Relaxed structures: MgZn2O3

In MgZn2O3, one Zn atom in 10 was replaced by Al, Mn or Ga. All runs used one cell of 30 atoms, in which the atoms and the lattice relaxed.

MgZn2O3 (Imm2), relaxed in PBE (VASP):
{"group": "Imm2", "cell": {"a": 3.278, "b": 9.799, "c": 4.599}, "sites": [["Mg", "2a", 0, 0, 0.9968], ["O", "2b", 0, 0.5, 0.2551], ["O", "4d", 0, 0.1649, 0.248], ["Zn", "4d", 0, 0.3336, 0.0011]]}

Al substituting for Zn in MgZn2O3 (Imm2), 1 in 10, relaxed in PBE (VASP):
30
Lattice="4.9175 -4.8987 2.296 -4.918 -4.8994 -2.2964 6.5563 0.0002 -4.5908" pbc="T T T"
O 3.265 -4.906 -5.794
Zn 3.292 -6.531 -4.601
Zn 3.286 -3.287 -4.613
Zn 6.522 -3.279 -4.59
Mg 6.53 -0.008 -4.573
O 8.358 -6.498 -3.542
O 8.172 -3.284 -3.459
O 1.655 -6.51 -3.431
O 4.95 -6.506 -3.431
O 1.665 -3.285 -3.427
O 4.892 -3.29 -3.413
Zn 1.641 -8.155 -2.307
Zn 4.94 -8.155 -2.298
Mg -1.64 -4.891 -2.284
Mg 1.651 -4.905 -2.278
Mg 4.926 -4.905 -2.266
Mg 8.199 -4.895 -2.293
Zn 1.63 -1.632 -2.303
Zn 4.916 -1.628 -2.282
O 0.006 -4.891 -1.188
O 6.573 -4.897 -1.166
O 9.813 -4.886 -1.154
O -0.174 -1.602 -1.237
O 0.007 -8.199 -1.141
O 3.285 -5.071 -1.076
O 3.249 -1.618 -1.128
O 3.287 -8.034 -1.015
Zn 0.003 -6.53 -0.033
Al 3.277 -6.533 -0.004
Zn 3.275 -3.259 0.016

Mn substituting for Zn in MgZn2O3 (Imm2), 1 in 10, spin-polarized, relaxed in PBE (VASP):
30
Lattice="4.9238 -4.9075 2.3043 -4.9237 -4.9072 -2.3039 6.5648 0.0002 -4.6078" pbc="T T T"
Mg 1.65 -4.902 -6.889
O 3.288 -4.904 -5.776
Zn 3.278 -6.541 -4.613
Zn 3.281 -3.275 -4.604
O 4.93 -3.283 -3.454
O 1.641 -6.526 -3.446
O 4.914 -6.526 -3.447
O 8.174 -6.524 -3.424
O 1.633 -3.286 -3.449
O 8.211 -3.292 -3.441
Zn 1.633 -8.182 -2.312
Zn 4.925 -8.182 -2.316
Mg -1.641 -4.92 -2.289
Mg 1.635 -4.902 -2.297
Mg 4.925 -4.901 -2.3
Mg 8.202 -4.904 -2.276
Zn 1.652 -1.632 -2.313
Zn 4.926 -1.633 -2.311
O 3.28 -8.229 -1.162
O 0 -4.908 -1.175
O 3.281 -4.882 -1.197
O 6.556 -4.906 -1.175
O 9.852 -4.911 -1.178
O -0.001 -8.194 -1.139
O 0.034 -1.617 -1.122
O 3.29 -1.624 -1.145
Zn -0.01 -6.539 -0.004
Mn 3.283 -6.543 -0.001
Zn 0.01 -3.278 -0.002
Zn 3.282 -3.272 -0.004

Ga substituting for Zn in MgZn2O3 (Imm2), 1 in 10, relaxed in PBE (VASP):
30
Lattice="4.9327 -4.9144 2.3033 -4.9334 -4.9148 -2.3027 6.5773 0.0008 -4.6057" pbc="T T T"
Mg 1.633 -4.909 -6.882
O 3.283 -4.92 -5.798
Zn 3.292 -6.551 -4.609
Zn 3.296 -3.304 -4.609
Zn 6.561 -3.298 -4.595
O 8.307 -6.523 -3.5
O 8.209 -3.293 -3.457
O 1.651 -6.531 -3.441
O 4.949 -6.529 -3.442
O 1.66 -3.294 -3.441
O 4.92 -3.296 -3.432
Zn 1.627 -8.186 -2.323
Zn 4.961 -8.186 -2.318
Mg -1.646 -4.922 -2.283
Mg 1.638 -4.916 -2.296
Mg 4.947 -4.916 -2.288
Mg 8.224 -4.899 -2.284
Zn 1.657 -1.636 -2.319
Zn 4.935 -1.634 -2.3
O 0.002 -4.91 -1.185
O 6.586 -4.913 -1.174
O 9.855 -4.907 -1.166
O -0.092 -1.613 -1.194
O 0.001 -8.22 -1.142
O 3.293 -8.131 -1.076
O 3.291 -5.006 -1.126
O 3.275 -1.621 -1.138
Zn -0.015 -6.551 -0.029
Ga 3.287 -6.555 -0.003
Zn 3.284 -3.257 0.016
